Computed properties of MoRu2Cu (P4/mmm)

This crystal was built from MoPt2Cu (Pmmm) by replacing Pt by Ru.

We optimised the atoms and lattice with plane-wave r2SCAN in our DFT code, keeping the symmetry. For comparison we relaxed it with the hybrid HSE06 (our DFT code).

Computing times, on virtual CPUs of a shared AMD EPYC server
Method | k-points | One run
r2SCAN (our DFT code) | 15×11×8 | 53 s on 1 CPU
mBEEF (VASP) | 15×11×8 | not given
r2SCAN+SOC (our DFT code) | 15×11×8 | 54 s on 2 CPUs
HISS (our DFT code) | 12×9×7 | 38 s on 4 CPUs
HSE06 (our DFT code) | 12×9×7 | 36 s on 4 CPUs
One run is the wall time to compute the 4-atom cell from scratch, at fixed geometry with those k-points, plus any analysis of its bands, orbitals and charges, which differs between methods.

The cell's proportions changed by 40% as it relaxed. A machine-learned potential finds that this structure, once disturbed, distorts and gains at least 35 meV per atom. The plasma energy is the unscreened one, from the bands' slopes on the Fermi surface, which was sampled on a fine grid of its own, and not on the k-mesh. It is not the plasmon's energy, which is shifted by transitions between bands. Among metals that have been measured, Drude fits to optical data mostly come within 10% of such values for simple and noble metals. They are up to about 40% lower for transition metals and their compounds, and lower still for strongly correlated ones. The mean over directions is a root mean square. The product ρλ of resistivity and mean free path follows from the Fermi surface alone, which was sampled on a fine grid of its own, and not on the k-mesh. It assumes one mean free path λ for all electrons, and gives neither ρ nor λ by itself. The smaller it is, the less resistivity a thin film's or wire's surfaces add. As a guide to real films it is rough: among metals that have been measured, fits to resistivity against thickness match it for some, and are larger for most, at times tenfold. The mean over directions is a harmonic one, and can be far from the value in any one direction: here the values in the basal plane and along c differ by a factor of up to 2.7. HSE06 tends to make a metal's bands too wide and its moments too large, so a GGA is often nearer to measurement.

The crystal is tetragonal (P4/mmm). Its primitive cell in JSON:
{"lattice_angstrom": [[3.1079, 0.0, 0.0], [0.0, 3.1079, 0.0], [0.0, 0.0, 5.6557]], "species": ["Cu", "Mo", "Ru", "Ru"], "fractional": [[0.0, 0.0, 0.5], [0.0, 0.0, 0.0], [0.5, 0.5, 0.2601], [0.5, 0.5, 0.7399]]}

Formation energy (eV/atom): r2SCAN gives 0.124, HSE06 gives 0.112
Volume per atom (Å³): r2SCAN gives 13.66, HSE06 gives 13.53
Drude plasma energy (mean over directions), in eV: r2SCAN gives 4.39
Resistivity times mean free path, ρλ (mean over directions), in 10⁻¹⁶ Ω m²: r2SCAN gives 12.11

It has no band gap in r2SCAN, and the states at the Fermi level are mainly Ru d. It has none in HISS or HSE06 either.

At 0 K, PBEsol in our DFT code finds no imaginary vibration at the zone centre, though the machine-learned potential PET-OMat-S finds it unstable, with imaginary vibration in a supercell of 16 atoms (down to 30i cm⁻¹). In r2SCAN it is unstable against its elements.